Relaxed structures: PtAg7

One point defect at a time was put into PtAg7: Ag vacancy (next to 10 Ag and 2 Pt); Pt vacancy; N interstitial. The perfect cell has 32 atoms. Its lattice was held, and the atoms relaxed.

A neutral Ag vacancy (next to 10 Ag and 2 Pt) in PtAg7 (Fm-3m), 32-atom cell, relaxed in r2SCAN:
{"group": "Cmmm", "cell": {"a": 11.521, "b": 11.521, "c": 8.147}, "sites": [["Ag", "2b", 0, 0.5, 0], ["Ag", "2c", 0, 0.5, 0.5], ["Ag", "2d", 0, 0, 0.5], ["Ag", "4e", 0.25, 0.25, 0], ["Ag", "4f", 0.25, 0.25, 0.5], ["Ag", "4g", 0.2467, 0, 0], ["Ag", "4j", 0, 0.2489, 0.5], ["Ag", "16r", 0.1222, 0.1237, 0.244], ["Ag", "16r", 0.1264, 0.375, 0.2508], ["Pt", "4h", 0.2473, 0, 0.5], ["Pt", "4i", 0, 0.2531, 0]]}

A neutral Ag vacancy (next to 10 Ag and 2 Pt) in PtAg7 (Fm-3m), 32-atom cell, relaxed in PBEsol:
{"group": "Cmmm", "cell": {"a": 11.392, "b": 11.392, "c": 8.055}, "sites": [["Ag", "2b", 0, 0.5, 0], ["Ag", "2c", 0, 0.5, 0.5], ["Ag", "2d", 0, 0, 0.5], ["Ag", "4e", 0.25, 0.25, 0], ["Ag", "4f", 0.25, 0.25, 0.5], ["Ag", "4g", 0.247, 0, 0], ["Ag", "4j", 0, 0.2489, 0.5], ["Ag", "16r", 0.1224, 0.1237, 0.2444], ["Ag", "16r", 0.1263, 0.375, 0.2506], ["Pt", "4h", 0.2474, 0, 0.5], ["Pt", "4i", 0, 0.2524, 0]]}

A neutral Pt vacancy in PtAg7 (Fm-3m), 32-atom cell, relaxed in r2SCAN:
{"group": "Pm-3m", "cell": {"a": 8.147}, "sites": [["Ag", "1b", 0.5, 0.5, 0.5], ["Ag", "3d", 0, 0, 0.5], ["Ag", "12i", 0, 0.2484, 0.2484], ["Ag", "12j", 0.2495, 0.2495, 0.5], ["Pt", "3c", 0, 0.5, 0.5]]}

A neutral Pt vacancy in PtAg7 (Fm-3m), 32-atom cell, relaxed in PBEsol:
{"group": "Pm-3m", "cell": {"a": 8.055}, "sites": [["Ag", "1b", 0.5, 0.5, 0.5], ["Ag", "3d", 0, 0, 0.5], ["Ag", "12i", 0, 0.2482, 0.2482], ["Ag", "12j", 0.2494, 0.2494, 0.5], ["Pt", "3c", 0, 0.5, 0.5]]}

A neutral N interstitial in PtAg7 (Fm-3m), 32-atom cell, relaxed in r2SCAN:
{"group": "P4mm", "cell": {"a": 8.147, "c": 8.147}, "sites": [["Ag", "1a", 0, 0, 0.4972], ["Ag", "1b", 0.5, 0.5, 0.4907], ["Ag", "2c", 0, 0.5, 0.0023], ["Ag", "4d", 0.2479, 0.2479, 0.4976], ["Ag", "4d", 0.2489, 0.2489, 0.0003], ["Ag", "4e", 0, 0.2466, 0.7495], ["Ag", "4e", 0, 0.2496, 0.248], ["Ag", "4f", 0.2317, 0.5, 0.7421], ["Ag", "4f", 0.2477, 0.5, 0.2539], ["N", "1b", 0.5, 0.5, 0.7827], ["Pt", "1a", 0, 0, 0.9995], ["Pt", "1b", 0.5, 0.5, 0.0196], ["Pt", "2c", 0, 0.5, 0.495]]}

A neutral N interstitial in PtAg7 (Fm-3m), 32-atom cell, relaxed in PBEsol:
{"group": "P4mm", "cell": {"a": 8.055, "c": 8.055}, "sites": [["Ag", "1a", 0, 0, 0.4974], ["Ag", "1b", 0.5, 0.5, 0.4911], ["Ag", "2c", 0, 0.5, 0.0025], ["Ag", "4d", 0.2483, 0.2483, 0.4979], ["Ag", "4d", 0.2491, 0.2491, 0.0001], ["Ag", "4e", 0, 0.2466, 0.7494], ["Ag", "4e", 0, 0.2495, 0.2483], ["Ag", "4f", 0.2325, 0.5, 0.7435], ["Ag", "4f", 0.2479, 0.5, 0.2533], ["N", "1b", 0.5, 0.5, 0.7787], ["Pt", "1a", 0, 0, 0.9997], ["Pt", "1b", 0.5, 0.5, 0.0175], ["Pt", "2c", 0, 0.5, 0.4953]]}
